Computed properties of PtSc2SnO6 (R3)

PtSc2SnO6 was derived from NiIn2SnO6 (R3) by replacing Ni by Pt, then replacing In by Sc.

Structure relaxed by r2SCAN in our DFT code. Relaxed separately: the hybrid HSE06 (our DFT code), PBEsol (our DFT code) and the machine-learned potential MACE-MPA-0.

Computing times, on virtual CPUs of a shared AMD EPYC server
Method | k-points | One run
r2SCAN (our DFT code) | 7×7×7 | 1.7 min on 1 CPU
r2SCAN (VASP) | 7×7×7 | not given
PBEsol (our DFT code) | 7×7×7 | 63 s on 1 CPU
MGGAC (VASP) | 7×7×7 | not given
r2SCAN (our DFT code, second run) | 7×7×7 | 57 s on 1 CPU
HSE06 (our DFT code) | 7×7×7 | 1.7 min on 6 CPUs
MACE-MPA-0 | n/a | under 1 s on 1 CPU
One run is the wall time to compute the 10-atom cell from scratch, at fixed geometry with those k-points, plus any analysis of its bands, orbitals and charges, which differs between methods.

HSE06 tends to make a metal's bands too wide and its moments too large, so a GGA is often nearer to measurement. The density of states is a broadened average over interpolated bands, and can be 20% or more from the value at the Fermi level itself.

Trigonal, R3 (No. 146, hexagonal axes), with a = 5.367 Å, c = 14.695 Å
O 9b (0.3120, 0.3650, 0.2664), 9b (0.0015, 0.3172, 0.1060)
Pt 3a (0, 0, 0.0020)
Sc 3a (0, 0, 0.2046), 3a (0, 0, 0.7047)
Sn 3a (0, 0, 0.5016)

Method | Formation energy (eV/atom) | Volume per atom (Å³) | Density of states at E_F (states/eV per atom) | Highest phonon at Γ (cm⁻¹)
r2SCAN | −2.263 | 12.22 | 0.68 | n/a
HSE06 | −2.087 | 12.15 | 0.49 | n/a
PBEsol | −2.119 | 12.12 | 0.60 | 597
MACE-MPA-0 | −2.232 | 12.67 | n/a | 581

It has no band gap in r2SCAN, and the states at the Fermi level are mainly Pt d and O p. It has none in HSE06 either.

At 0 K, PBEsol finds it unstable, with imaginary vibration at the zone centre (down to 188i cm⁻¹).